Computed properties of LaAgMgAl4 (P4/mmm)

This crystal was built from LaAgIn5 (P4/mmm) by replacing 20% of the In by Mg in an ordered pattern, then replacing In by Al.

r2SCAN: meta-GGA DFT (our DFT code), gave the structure
HSE06: hybrid DFT (our DFT code), relaxed for itself
PBEsol: plane-wave DFT (our DFT code), relaxed for itself

Computing times, on virtual CPUs of a shared AMD EPYC server
Method | k-points | One run
r2SCAN (our DFT code) | 7×7×5 | 27 s on 1 CPU
r2SCAN (VASP) | 7×7×5 | not given
PBEsol (our DFT code) | 7×7×5 | 15 s on 1 CPU
r2SCAN+rVV10 (VASP) | 7×7×5 | not given
HSE06 (our DFT code) | 6×6×4 | 40 s on 2 CPUs
HSE12s (our DFT code) | 6×6×4 | 41 s on 2 CPUs
One run is the wall time to compute the 7-atom cell from scratch, at fixed geometry with those k-points, plus any analysis of its bands, orbitals and charges, which differs between methods.

HSE06 tends to make a metal's bands too wide and its moments too large, so a GGA is often nearer to measurement. The density of states is a broadened average over interpolated bands, and can be 20% or more from the value at the Fermi level itself.

data_LaAgMgAl4
_symmetry_space_group_name_H-M 'P4/mmm'
_symmetry_Int_Tables_number 123
_cell_length_a 4.555
_cell_length_b 4.555
_cell_length_c 7.176
_cell_angle_alpha 90
_cell_angle_beta 90
_cell_angle_gamma 90
loop_
_atom_site_label
_atom_site_fract_x
_atom_site_fract_y
_atom_site_fract_z
Ag1 0 0 0.5
Mg1 0.5 0.5 0
Al1 0 0.5 0.3018
La1 0 0 0

At 0 K, r2SCAN finds no imaginary vibration at the zone centre.

Property | Method and value
Formation energy (eV/atom) | r2SCAN gives −0.159, HSE06 gives −0.188, PBEsol gives −0.176
Volume per atom (Å³) | r2SCAN gives 21.27, HSE06 gives 21.32, PBEsol gives 20.83
Bulk modulus (GPa) | HSE06 gives 65, PBEsol gives 68
Density of states at E_F (states/eV per atom) | r2SCAN gives 0.36, HSE06 gives 0.36, PBEsol gives 0.38
Shear modulus (GPa) | HSE06 gives 44, PBEsol gives 44
Debye temperature from elasticity (K) | HSE06 gives 384, PBEsol gives 383

It has no band gap in r2SCAN. It has none in HSE06 or HSE12s either.